Relaxed structures: Hg4ZnSeTe4

One point defect at a time was put into Hg4ZnSeTe4: Te vacancy; Te interstitial. The perfect cell has 30 atoms. Its lattice was held, and the atoms relaxed.

A neutral Te vacancy in Hg4ZnSeTe4 (I-4), 30-atom cell, relaxed in r2SCAN (doubtful: the result may have an error that comes from the set-up or the analysis):
29
Lattice="0 10.1055 0 10.1055 0 0 -5.0527 -5.0527 -9.6145" pbc="T T T"
Te -0.788 -3.013 -9.584
Te 3.192 -0.983 -9.487
Te -2.945 1.087 -9.474
Hg -2.793 5.618 -8.332
Zn 5.044 0.316 -8.201
Hg 3.149 4.071 -8.06
Hg 1.117 -1.726 -7.688
Hg -0.708 2.021 -7.726
Hg 6.257 -1.605 -6.46
Te 4.19 2.004 -6.403
Te 2.065 6.059 -6.274
Se -0.169 -0.035 -6.183
Te -1.912 4.12 -6.163
Hg 1.959 0.965 -4.995
Zn 0.062 5.198 -4.688
Hg 6.135 2.981 -4.431
Hg 3.779 6.864 -4.22
Te -1.003 7.269 -3.488
Te 1.016 3.135 -3.298
Te 7.131 0.703 -3.216
Te 3.159 -0.82 -3.028
Se 5.173 5.027 -2.993
Hg 9.081 1.965 -1.684
Hg 7.373 6.129 -1.655
Hg 3.02 4.039 -1.551
Hg 0.913 8.057 -1.632
Zn 5.213 0.116 -1.543
Se 0.052 0.034 -0.008
Te 6.083 8.169 -0.049

A neutral Te vacancy in Hg4ZnSeTe4 (I-4), 30-atom cell, relaxed in PBEsol (doubtful: the result may have an error that comes from the set-up or the analysis):
29
Lattice="0 10.0207 0 10.0207 0 0 -5.0103 -5.0103 -9.5192" pbc="T T T"
Te 3.158 -0.975 -9.384
Te -2.929 1.034 -9.379
Hg -2.739 5.507 -8.302
Zn 5.017 0.252 -8.044
Hg 3.098 4.067 -8.01
Hg -0.745 1.95 -7.677
Hg 1.065 -1.749 -7.644
Te 4.114 2.018 -6.353
Te 2.054 6.012 -6.223
Se -0.179 -0.066 -6.11
Te -1.871 4.061 -6.122
Hg 6.022 -1.224 -5.916
Hg 1.929 0.945 -4.931
Zn 0.067 5.162 -4.646
Hg 6.083 2.922 -4.468
Hg 3.828 6.83 -4.246
Te -0.996 7.233 -3.472
Te 1.012 3.108 -3.273
Te 7.113 0.682 -3.213
Te 3.136 -0.826 -3.004
Se 5.167 4.973 -3.006
Zn 5.196 0.091 -1.558
Hg 9.028 1.972 -1.637
Hg 3.045 4.019 -1.589
Hg 7.313 6.072 -1.649
Hg 0.924 7.959 -1.615
Te 6.022 8.073 -0.06
Se 0.053 0.01 -0.039
Te 4.241 2.008 -0.01

A neutral Te interstitial in Hg4ZnSeTe4 (I-4), 30-atom cell, relaxed in r2SCAN:
31
Lattice="0 10.1055 0 10.1055 0 0 -5.0527 -5.0527 -9.6145" pbc="T T T"
Se -5.016 5.008 -9.562
Te 1.171 3.283 -9.332
Hg -2.819 -3.997 -8.479
Hg -0.949 1.812 -8.389
Zn 4.974 -0.103 -8.125
Hg 1.059 -1.951 -8.013
Hg 4.209 4.533 -7.073
Te 5.836 -2.084 -6.676
Te -1.795 4.092 -6.735
Se -0.156 -0.07 -6.553
Te 3.947 1.722 -6.552
Te 1.946 6.077 -6.328
Hg -2.074 -1.324 -5.198
Hg 1.665 1.085 -5.044
Zn -0.078 5.004 -4.984
Te 6.135 4.83 -4.867
Hg 3.639 -2.459 -4.767
Hg 5.848 2.111 -4.532
Te 0.682 3.062 -3.37
Te -0.974 6.928 -3.391
Te 7.163 0.391 -2.969
Te 2.918 -0.567 -2.939
Se 4.615 5.826 -2.84
Hg 2.874 4.021 -2
Hg 7.002 6.462 -1.587
Hg 0.947 8.041 -1.594
Zn 5.068 -0.16 -1.414
Hg 8.95 1.895 -1.366
Te 4.265 2.153 -0.354
Te 8.069 4.184 -0.085
Te 1.835 5.902 -0.012

A neutral Te interstitial in Hg4ZnSeTe4 (I-4), 30-atom cell, relaxed in PBEsol:
31
Lattice="0 10.0207 0 10.0207 0 0 -5.0103 -5.0103 -9.5192" pbc="T T T"
Se -4.991 4.976 -9.496
Te 1.194 3.267 -9.206
Hg -2.822 -3.957 -8.406
Hg -0.915 1.802 -8.229
Zn 4.96 -0.108 -8.064
Hg 1.024 -1.951 -7.955
Hg 4.159 4.494 -7.025
Te -1.784 4.075 -6.679
Te 5.804 -2.08 -6.612
Se -0.131 -0.081 -6.467
Te 3.938 1.712 -6.505
Te 1.92 6.025 -6.276
Hg -2.058 -1.275 -5.114
Hg 1.717 1.026 -4.973
Zn -0.085 4.979 -4.928
Te 6.071 4.829 -4.841
Hg 3.628 -2.436 -4.748
Hg 5.823 2.123 -4.498
Te 0.715 3.039 -3.364
Te -1.037 6.844 -3.341
Te 2.879 -0.595 -2.895
Te 7.096 0.389 -2.931
Se 4.561 5.809 -2.809
Hg 2.843 4.012 -1.929
Hg 0.857 7.967 -1.596
Hg 6.881 6.333 -1.512
Zn 5.02 -0.193 -1.392
Hg 8.932 1.909 -1.44
Te 4.222 2.12 -0.368
Te 8.009 4.128 -0.081
Te 1.849 5.888 -0.01
